Relaxed structures: WSiC2

A uniaxial stress strained WSiC2 along [11-20]. Positive strain is tensile. Indices refer to the conventional cell of the ordered crystal (P63mc). The atoms and the rest of the lattice relaxed, so that the only stress is the imposed one.

WSiC2 (P63mc), -3% uniaxial strain along [11-20], relaxed in PBE (GPAW):
{"group": "Cmc2_1", "cell": {"a": 3.017, "b": 5.436, "c": 11.315}, "sites": [["C", "4a", 0, 0.0029, 0.5164], ["C", "4a", 0, 0.3207, 0.7406], ["Si", "4a", 0, 0.0089, 0.1893], ["W", "4a", 0, 0.3223, 0.9297]]}

WSiC2 (P63mc), -1.5% uniaxial strain along [11-20], relaxed in PBE (GPAW):
{"group": "Cmc2_1", "cell": {"a": 3.063, "b": 5.411, "c": 11.289}, "sites": [["C", "4a", 0, 0.0016, 0.5159], ["C", "4a", 0, 0.327, 0.7405], ["Si", "4a", 0, 0.0045, 0.1895], ["W", "4a", 0, 0.3278, 0.9301]]}

WSiC2 (P63mc), +1.5% uniaxial strain along [11-20], relaxed in PBE (GPAW):
{"group": "Cmc2_1", "cell": {"a": 3.157, "b": 5.364, "c": 11.229}, "sites": [["C", "4a", 0, 0.001, 0.515], ["C", "4a", 0, 0.3385, 0.2406], ["Si", "4a", 0, 0.0034, 0.1896], ["W", "4a", 0, 0.338, 0.4308]]}

WSiC2 (P63mc), +3% uniaxial strain along [11-20], relaxed in PBE (GPAW):
{"group": "Cmc2_1", "cell": {"a": 3.203, "b": 5.342, "c": 11.195}, "sites": [["C", "4a", 0, 0.0023, 0.5145], ["C", "4a", 0, 0.3428, 0.2407], ["Si", "4a", 0, 0.006, 0.1895], ["W", "4a", 0, 0.3425, 0.4312]]}

WSiC2 (P63mc), +3% uniaxial strain along [11-20], other dimensions held, relaxed in PBE (GPAW):
{"group": "Cmc2_1", "cell": {"a": 3.203, "b": 5.387, "c": 11.261}, "sites": [["C", "4a", 0, 0.0022, 0.5142], ["C", "4a", 0, 0.3402, 0.2409], ["Si", "4a", 0, 0.0044, 0.1896], ["W", "4a", 0, 0.3407, 0.4313]]}
